Crystal record: NaPd2O3 (R-3m)

NaPd2O3 was derived from KPd2O3 (R-3m) by replacing K by Na.

Method
We optimised the atoms and lattice with plane-wave PBE in GPAW, keeping the symmetry. We then ran the hybrid HSE06@PBE (GPAW) and SCAN (VASP) on the result. For comparison we relaxed it with the machine-learned potential MACE-MPA-0.

Computing times, on virtual CPUs of a shared server
Method | k-points | One run
PBE (GPAW) | 5×5×5 | 3.3 min on 4 CPUs
SCAN (VASP) | 5×5×5 | not given
HSE06@PBE (GPAW) | 3×3×3 | 5.1 min on 4 CPUs
MACE-MPA-0 | n/a | under 1 s on 1 CPU
One run is the wall time to compute the 12-atom cell from scratch, at fixed geometry with those k-points, plus any analysis of its bands, orbitals and charges, which differs between methods.

The HSE06@PBE k-mesh misses a band edge, which was reached by a step of 0.15 eV along the PBE bands.

Structure
The crystal is trigonal (R-3m). Its primitive cell in POSCAR format:
NaPd2O3
1.0
3.0736 1.7745 5.595
-3.0736 1.7745 5.595
0 -3.5491 5.595
O Na Pd
6 2 4
Direct
0.396 0.8949 0.8949
0.8949 0.8949 0.396
0.8949 0.396 0.8949
0.604 0.1051 0.1051
0.1051 0.1051 0.604
0.1051 0.604 0.1051
0.8278 0.8278 0.8278
0.1722 0.1722 0.1722
0.5 0 0.5
0 0.5 0.5
0.5 0.5 0
0 0 0

Na has 6 O at 2.43 to 2.57 Å.

Properties
Property | Method and value
Band gap (eV) | PBE gives 0.05, HSE06@PBE gives 1.44, SCAN gives 0.29
Formation energy (eV/atom) | PBE gives −0.741, MACE-MPA-0 gives −0.892
Volume per atom (Å³) | PBE gives 15.26, MACE-MPA-0 gives 15.21
Bulk modulus (GPa) | MACE-MPA-0 gives 50

Stability
At 0 K, MACE-MPA-0 finds no imaginary vibration at the zone centre.